Computed properties of MoMnFeZn (F-43m)

This crystal was modelled from MoMnFeAl (F-43m) by replacing Al by Zn.

Method
PBEsol: plane-wave DFT (VASP), gave the structure
PET-OMat-S: machine-learned potential, relaxed for itself

Computing times, on virtual CPUs of a shared Intel Xeon server
Method | k-points | One run
PBEsol (VASP) | 10×10×10 | not given
r2SCAN (GPAW) | 10×10×10 | 5.6 min on 6 CPUs
r2SCAN+SOC (VASP) | 10×10×10 | not given
TM (VASP) | 10×10×10 | not given
RPA@PBEsol (VASP) | n/a | not given
PET-OMat-S | n/a | under 1 s on 1 CPU
PBEsol+DMFT (w2dynamics) | 18×18×18 | not given
One run is the wall time to compute the 4-atom cell from scratch, at fixed geometry with those k-points, plus any analysis of its bands, orbitals and charges, which differs between methods. The RPA's time for a cell covers about twenty starts of its program, on the primitive cell and several k-meshes, which count as one run. DMFT's k-points and times are for primitive cells, which can have fewer atoms, and one run covers its bands and all the iterations of its loop.

The formation energy's elemental references include antiferromagnetic fcc Mn. The density of states is a broadened average over interpolated bands, and can be 20% or more from the value at the Fermi level itself. Bulk MoMnFeZn was computed with parallel spins. At its relaxed geometry under PBEsol, one antiparallel start ends about 20 meV per magnetic atom higher, and no other order was tried.

Structure
The crystal is cubic (F-43m). Its primitive cell in extended XYZ format, in Å:
4
Lattice="0 2.8945 2.8945 2.8945 0 2.8945 2.8945 2.8945 0" pbc="T T T"
Zn 2.895 2.895 2.895
Mn 4.342 4.342 4.342
Fe 1.447 1.447 1.447
Mo 0 0 0

Stability
At 0 K, PBEsol finds no imaginary vibration at the zone centre. In PBEsol it is unstable against its elements. The RPA's numerical error is about 5 meV per atom in a crystal with a clear gap and 15 in one without (40 in a magnetic metal), or at times three times that, so it doesn't resolve smaller differences. Its formation energies count from magnetic elements whose own energies can be 0.1 to 0.2 eV per atom off. In RPA@PBEsol (VASP), at the PBEsol geometry and so with some strain energy, this crystal's formation energy from the elements is 0.107 eV/atom.

Properties
Property | Method and value
Formation energy (eV/atom) | PBEsol gives 0.071, PET-OMat-S gives 0.088
Spin moment per atom (μB) | PBEsol gives 0.22
Volume per atom (Å³) | PBEsol gives 12.13, PET-OMat-S gives 12.53
Bulk modulus (GPa) | PBEsol gives 243, PET-OMat-S gives 204
Density of states at E_F (states/eV per atom) | PBEsol gives 0.94
Shear modulus (GPa) | PBEsol gives 95, PET-OMat-S gives 81
Debye temperature from elasticity (K) | PBEsol gives 464, PET-OMat-S gives 431

It has no band gap in PBEsol, and the states at the Fermi level are mainly Mn d and Fe d. The hybrid HSE06 in the program VASP has no result, as it failed a test of convergence. Dynamical mean-field theory (PBEsol+DMFT in w2dynamics; U = 6.6 eV and J = 0.82 eV on Fe d; U = 6 eV and J = 0.76 eV on Mn d; U = 3.2 eV and J = 0.53 eV on Mo d) describes the paramagnet at 600 K. Such results depend on U and J. The paramagnet is a Fermi liquid. It has a mass enhancement of 1.8 and unscreened d moments of up to 1.0 μB.